Computed properties of Ti3C2Ga (P63/mmc)

This crystal was built from Ti3C2Ge (P63/mmc) by replacing Ge by Ga.

Method
r2SCAN: meta-GGA DFT (our DFT code), gave the structure
PBEsol: plane-wave DFT (our DFT code), relaxed for itself

Computing times, on virtual CPUs of a shared AMD EPYC server
Method | k-points | One run
r2SCAN (our DFT code) | 11×11×2 | 40 s on 1 CPU
PBEsol (our DFT code) | 11×11×2 | 23 s on 1 CPU
r2SCAN+rVV10 (VASP) | 11×11×2 | not given
mBEEF (VASP) | 11×11×2 | not given
HSE06 (our DFT code) | 10×10×2 | 56 s on 4 CPUs
HSE12 (our DFT code) | 10×10×2 | 56 s on 4 CPUs
PBEsol+DMFT (w2dynamics) | 16×16×2 | not given
One run is the wall time to compute the 12-atom cell from scratch, at fixed geometry with those k-points, plus any analysis of its bands, orbitals and charges, which differs between methods. DMFT's k-points and times are for primitive cells, which can have fewer atoms, and one run covers its bands and all the iterations of its loop.

The formation energy's elemental references include diamond-cubic C. The resistivity is only the part that phonons cause in a perfect, ordered crystal, by the Boltzmann equation with harmonic phonons and no thermal expansion. In tests, half of 74 compounds measured 1.1 to 2 times r2SCAN's value, or 1.2 to 2.1 times PBEsol's, in part from their defects. A quarter measured more, carbides often several times as much, and a few about a third less than was computed. The mean over directions is the inverse of the mean conductivity, and is near a polycrystal's value.

Structure
The crystal is hexagonal (P63/mmc). Its primitive cell in fractional coordinates:
a, b, c = 3.078, 3.078, 18.252 Å; α, β, γ = 90°, 90°, 120°
C 0.3333 0.6667 0.5709
C 0.6667 0.3333 0.4291
C 0.6667 0.3333 0.0709
C 0.3333 0.6667 0.9291
Ti 0 0 0
Ti 0 0 0.5
Ti 0.3333 0.6667 0.1295
Ti 0.6667 0.3333 0.8705
Ti 0.6667 0.3333 0.6295
Ti 0.3333 0.6667 0.3705
Ga 0 0 0.25
Ga 0 0 0.75

Stability
At 0 K, r2SCAN finds no imaginary vibration in a supercell of 600 atoms.

Properties
Formation energy (eV/atom): r2SCAN gives −0.972, PBEsol gives −0.896
Volume per atom (Å³): r2SCAN gives 12.48, PBEsol gives 12.22
Resistivity from phonons at 300 K (mean over directions), in μΩ cm: r2SCAN gives 18.6, PBEsol gives 17.4
Bulk modulus (GPa): PBEsol gives 173

It has no band gap in r2SCAN, and the states at the Fermi level are mainly Ti d. It has none in HSE06 or HSE12 either. Dynamical mean-field theory (PBEsol+DMFT in w2dynamics; U = 3.7 eV and J = 0.57 eV on Ti d) describes the paramagnet at 600 K. Such results depend on U and J. The paramagnet is a Fermi liquid. It has a mass enhancement of 1.1 and no large unscreened d moment.